Relaxed structures: TiRuFeAl

In TiRuFeAl, one Ru atom in 8 was replaced by Cu or Os. All runs used one cell of 32 atoms, in which the atoms and the lattice relaxed.

Cu substituting for Ru in TiRuFeAl (F-43m), 1 in 8, spin-polarized, relaxed in PBEsol:
{"group": "F-43m", "cell": {"a": 11.804}, "sites": [["Al", "16e", 0.1248, 0.1248, 0.3752], ["Al", "16e", 0.1253, 0.1253, 0.8747], ["Cu", "4a", 0, 0, 0], ["Fe", "4c", 0.25, 0.25, 0.25], ["Fe", "4d", 0.25, 0.25, 0.75], ["Fe", "24f", 0, 0, 0.249], ["Ru", "4b", 0, 0, 0.5], ["Ru", "24g", 0.0001, 0.25, 0.75], ["Ti", "16e", 0.1251, 0.1251, 0.6251], ["Ti", "16e", 0.1271, 0.1271, 0.1271]]}

Os substituting for Ru in TiRuFeAl (F-43m), 1 in 8, spin-polarized, relaxed in PBEsol:
{"group": "F-43m", "cell": {"a": 11.829}, "sites": [["Al", "16e", 0.1247, 0.1247, 0.3753], ["Al", "16e", 0.1254, 0.1254, 0.8746], ["Fe", "4c", 0.25, 0.25, 0.25], ["Fe", "4d", 0.25, 0.25, 0.75], ["Fe", "24f", 0, 0, 0.2493], ["Os", "4a", 0, 0, 0], ["Ru", "4b", 0, 0, 0.5], ["Ru", "24g", 0.0001, 0.25, 0.25], ["Ti", "16e", 0.125, 0.125, 0.625], ["Ti", "16e", 0.1254, 0.1254, 0.1254]]}
